Orthorhombic Li2Ag2SO from first principles

Li2Ag2SO was derived from NaAgO (R3m; itself made from Na2O by substitution) by replacing Na by Li, then relaxing it anew from a structure of space group I4/mmm, then replacing 50% of the O by S in an ordered pattern.

How was it computed?
PBE: plane-wave DFT, gave the structure
HSE06: hybrid DFT, at the PBE geometry
SevenNet-0: machine-learned potential, relaxed for itself

Computing times, on virtual CPUs of a shared Intel Xeon (Granite Rapids) server
Method | k-points | One run
PBE | 6×6×6 | 93 s on 1 CPU
r2SCAN | 6×6×6 | 92 s on 1 CPU
HSE06 | 3×3×3 | 4.6 min on 1 CPU
SevenNet-0 | n/a | under 1 s on 1 CPU
One run is the wall time to compute the 12-atom cell from scratch, at fixed geometry with those k-points, plus any analysis of its bands, orbitals and charges, which differs between methods.

The HSE06 k-mesh misses a band edge, which was reached by a step of 0.21 eV along the PBE bands. The formation energy's elemental references include the S8 molecule.

Where are the atoms?
The crystal is orthorhombic, Immm (No. 71), with a = 4.125 Å, b = 9.881 Å, c = 10.408 Å. Its sites are S 4j (0, 1/2, 0.2194); O 4h (0, 0.156, 1/2); Li 4i (0, 0, 0.3823), 4g (0, 0.352, 0); Ag 8l (0, 0.311, 0.3547). Li has 2 O at 1.97 to 2.06 and 2 S at 2.32 to 2.71 Å.

What is known of its stability?
At 0 K, PBE finds no imaginary vibration at the zone centre. Its PBE energy of mixing from LiAgO and LiAgS in the I4/mmm structure is +18 meV/atom.

What does the calculation predict?
Band gap (eV): PBE gives 1.14, HSE06 gives 2.16
Formation energy (eV/atom): PBE gives −0.846, SevenNet-0 gives −0.825
Volume per atom (Å³): PBE gives 17.68, SevenNet-0 gives 18.04
Bulk modulus (GPa): PBE gives 46, SevenNet-0 gives 47
Harmonic-mean electron mass (m_e): PBE gives 0.347
Harmonic-mean hole mass (m_e): PBE gives 0.94

In PBE the gap is indirect; the valence edge is mainly Ag d and S p.